Relaxed structures: Sc2Fe3Ir

One point defect at a time was put into Sc2Fe3Ir: Fe vacancy; Sc-on-Fe antisite; Sc-on-Ir antisite. The perfect cell has 24 atoms. Its lattice was held, and the atoms relaxed.

A neutral Fe vacancy in Sc2Fe3Ir (R-3m), 24-atom cell, spin-polarized, relaxed in r2SCAN:
{"group": "C2/m", "cell": {"a": 10.247, "b": 9.996, "c": 7.158, "beta": 91.98}, "sites": [["Fe", "2b", 0, 0.5, 0], ["Fe", "4f", 0.25, 0.25, 0.5], ["Fe", "8j", 0.1229, 0.3738, 0.2495], ["Fe", "8j", 0.1282, 0.1233, 0.2468], ["Ir", "4h", 0, 0.2479, 0.5], ["Ir", "4i", 0.2483, 0, 0.0003], ["Sc", "4i", 0.1252, 0.5, 0.6252], ["Sc", "4i", 0.1288, 0, 0.6181], ["Sc", "8j", 0.1273, 0.2495, 0.8724]]}

A neutral Fe vacancy in Sc2Fe3Ir (R-3m), 24-atom cell, spin-polarized, relaxed in PBEsol:
{"group": "C2/m", "cell": {"a": 10.073, "b": 9.685, "c": 6.987, "beta": 93.12}, "sites": [["Fe", "2b", 0, 0.5, 0], ["Fe", "4f", 0.25, 0.25, 0.5], ["Fe", "8j", 0.1239, 0.3743, 0.2478], ["Fe", "8j", 0.1311, 0.1232, 0.2533], ["Ir", "4h", 0, 0.2478, 0.5], ["Ir", "4i", 0.2475, 0, 0.003], ["Sc", "4i", 0.1244, 0.5, 0.6226], ["Sc", "4i", 0.129, 0, 0.6197], ["Sc", "8j", 0.124, 0.2483, 0.8761]]}

A neutral Sc-on-Fe antisite in Sc2Fe3Ir (R-3m), 24-atom cell, spin-polarized, relaxed in r2SCAN:
{"group": "C2/m", "cell": {"a": 10.247, "b": 9.996, "c": 7.158, "beta": 91.98}, "sites": [["Fe", "2b", 0, 0.5, 0], ["Fe", "4f", 0.25, 0.25, 0.5], ["Fe", "8j", 0.1239, 0.375, 0.2501], ["Fe", "8j", 0.1303, 0.1275, 0.2576], ["Ir", "4h", 0, 0.2497, 0.5], ["Ir", "4i", 0.2451, 0.5, 0.9988], ["Sc", "2a", 0, 0, 0], ["Sc", "4i", 0.123, 0.5, 0.6209], ["Sc", "4i", 0.1298, 0, 0.616], ["Sc", "8j", 0.1282, 0.2551, 0.8704]]}

A neutral Sc-on-Fe antisite in Sc2Fe3Ir (R-3m), 24-atom cell, spin-polarized, relaxed in PBEsol:
{"group": "C2/m", "cell": {"a": 10.073, "b": 9.685, "c": 6.987, "beta": 93.12}, "sites": [["Fe", "2b", 0, 0.5, 0], ["Fe", "4f", 0.25, 0.25, 0.5], ["Fe", "8j", 0.1236, 0.3747, 0.2496], ["Fe", "8j", 0.1326, 0.1286, 0.2583], ["Ir", "4h", 0, 0.2476, 0.5], ["Ir", "4i", 0.245, 0.5, 0.9999], ["Sc", "2a", 0, 0, 0], ["Sc", "4i", 0.1232, 0.5, 0.6191], ["Sc", "4i", 0.1315, 0, 0.6147], ["Sc", "8j", 0.1272, 0.2554, 0.8708]]}

A neutral Sc-on-Ir antisite in Sc2Fe3Ir (R-3m), 24-atom cell, spin-polarized, relaxed in r2SCAN:
{"group": "R-3m", "cell": {"a": 9.996, "c": 12.701}, "sites": [["Fe", "18g", 0, 0.2503, 0.5], ["Fe", "18h", 0.0837, 0.1675, 0.1694], ["Ir", "9e", 0, 0.5, 0], ["Sc", "3a", 0, 0, 0], ["Sc", "6c", 0, 0, 0.3773], ["Sc", "18h", 0.0094, 0.5047, 0.3768]]}

A neutral Sc-on-Ir antisite in Sc2Fe3Ir (R-3m), 24-atom cell, spin-polarized, relaxed in PBEsol:
{"group": "R-3m", "cell": {"a": 9.685, "c": 12.568}, "sites": [["Fe", "18g", 0, 0.2509, 0.5], ["Fe", "18h", 0.0838, 0.1675, 0.1677], ["Ir", "9e", 0, 0.5, 0], ["Sc", "3a", 0, 0, 0], ["Sc", "6c", 0, 0, 0.3798], ["Sc", "18h", 0.0092, 0.5046, 0.378]]}
